Monoclinic SnGe3Hf2N8 from first principles

SnGe3Hf2N8 was modelled from SnGe3Si2N8 (Pm; itself made from Si3N4 by substitution) by replacing Si by Hf.

The geometry is from PBE (VASP, 520 eV cutoff) under symmetry constraints. Single-point runs followed with the hybrid HSE06@PBE (GPAW). Values from the machine-learned potential PET-MAD-S 1.6 follow a separate relaxation.

Computing times, on virtual CPUs of a shared server
Method | k-points | One run
PBE (VASP) | 4×9×4 | not given
HSE06@PBE (GPAW) | 2×5×2 | 4.6 min on 4 CPUs
PET-MAD-S 1.6 | n/a | under 1 s on 1 CPU
One run is the wall time to compute the 14-atom cell from scratch, at fixed geometry with those k-points, plus any analysis of its bands, orbitals and charges, which differs between methods.

The crystal is monoclinic (Pm). Its primitive cell in fractional coordinates:
a, b, c = 8.845, 3.298, 8.34 Å; α, β, γ = 90°, 121.33°, 90°
N 0.3133 0 0.6708
N 0.6728 0.5 0.3536
N 0.9794 0 0.683
N 0.3056 0.5 0.9841
N 0.6866 0.5 0.6945
N 0.3677 0 0.3303
N 0.0154 0.5 0.3044
N 0.6702 0 0.0031
Hf 0.1629 0 0.3887
Hf 0.5739 0 0.7266
Ge 0.2338 0 0.8369
Ge 0.429 0.5 0.252
Ge 0.843 0.5 0.6109
Sn 0.7465 0.5 0.161

Hf has 4 N at 1.99 to 2.11 Å; Sn has 4 N at 2.00 to 2.03 Å; Ge has 4 N at 1.85 to 1.95 Å.

Band gap (eV): PBE gives 1.09, HSE06@PBE gives 2.23
Formation energy (eV/atom): PBE gives −0.378, PET-MAD-S 1.6 gives −0.525
Volume per atom (Å³): PBE gives 14.84, PET-MAD-S 1.6 gives 14.48
Bulk modulus (GPa): PET-MAD-S 1.6 gives 105
Harmonic-mean electron mass (m_e): PBE gives 0.259

In PBE the gap is nearly direct; the valence edge is mainly N p; the conduction edge is mainly N s and Ge s.

At 0 K, PET-MAD-S 1.6 finds no imaginary vibration in a supercell of 56 atoms.